Relaxed structures: HfTiN2

One point defect at a time was put into HfTiN2: N vacancy; Hf vacancy; B interstitial. The perfect cell has 36 atoms. Its lattice was held, and the atoms relaxed.

A neutral N vacancy in HfTiN2 (P-6m2), 36-atom cell, relaxed in PBE (VASP):
{"group": "R3m", "cell": {"a": 9.174, "c": 15.839}, "sites": [["Hf", "9b", 0.1081, 0.5541, 0.8327], ["Hf", "9b", 0.1105, 0.5553, 0.5011], ["Hf", "9b", 0.111, 0.2219, 0.4985], ["N", "3a", 0, 0, 0.0847], ["N", "3a", 0, 0, 0.4056], ["N", "3a", 0, 0, 0.585], ["N", "3a", 0, 0, 0.7473], ["N", "3a", 0, 0, 0.9208], ["N", "18c", 0.0004, 0.3343, 0.253], ["N", "18c", 0.0011, 0.3333, 0.7472], ["Ti", "9b", 0.2191, 0.4381, 0.0018], ["Ti", "9b", 0.2215, 0.4429, 0.6676], ["Ti", "9b", 0.2219, 0.4438, 0.3326]]}

A neutral Hf vacancy in HfTiN2 (P-6m2), 36-atom cell, relaxed in PBE (VASP):
{"group": "R3m", "cell": {"a": 9.174, "c": 15.839}, "sites": [["Hf", "3a", 0, 0, 0.6103], ["Hf", "3a", 0, 0, 0.9445], ["Hf", "18c", 0.0085, 0.338, 0.9448], ["N", "9b", 0.2179, 0.4357, 0.8555], ["N", "9b", 0.218, 0.436, 0.0339], ["N", "9b", 0.2205, 0.4411, 0.1932], ["N", "9b", 0.221, 0.4421, 0.363], ["N", "9b", 0.2213, 0.4425, 0.6963], ["N", "9b", 0.2217, 0.4434, 0.5247], ["Ti", "9b", 0.1084, 0.2168, 0.1137], ["Ti", "9b", 0.1086, 0.2172, 0.4425], ["Ti", "9b", 0.11, 0.2201, 0.7768]]}

A neutral B interstitial in HfTiN2 (P-6m2), 36-atom cell, relaxed in PBE (VASP):
37
Lattice="0 5.2966 5.2797 -4.587 2.6483 -5.2797 -4.587 -2.6483 5.2797" pbc="T T T"
N -4.61 2.668 -3.983
N -4.506 2.636 -1.292
Ti -5.618 1.478 -0.013
Ti -2.98 1.757 0.046
Ti -4.6 4.388 0.022
B -7.292 2.444 0.158
N -6.065 -0.056 1.305
N -4.513 2.632 1.305
N -1.572 2.652 1.33
N -6.144 5.307 1.297
N -3.069 5.303 1.279
N -3.048 -0.006 1.355
N -7.935 2.816 1.355
Hf -7.642 0.909 2.627
Hf -6.137 3.515 2.627
Hf -4.582 6.177 2.596
Hf -4.623 0.904 2.69
Hf -1.534 0.875 2.691
Hf -3.075 3.546 2.657
N -6.16 0.02 4.024
N -7.675 2.665 4.021
N -4.626 2.676 4.024
N -6.065 5.233 3.988
N -3.069 5.303 4.034
N -3.197 0.08 4.084
N -1.568 2.647 4.054
Ti -4.786 -0.921 5.321
Ti -6.158 1.79 5.316
Ti -3.124 1.957 5.321
Ti -7.629 4.438 5.302
Ti -4.54 4.35 5.326
Ti -1.556 4.43 5.325
N -4.612 2.684 6.609
Hf -6.138 3.538 7.937
Hf -4.668 0.93 8.024
Hf -3.054 3.539 7.97
N -4.605 2.682 9.334
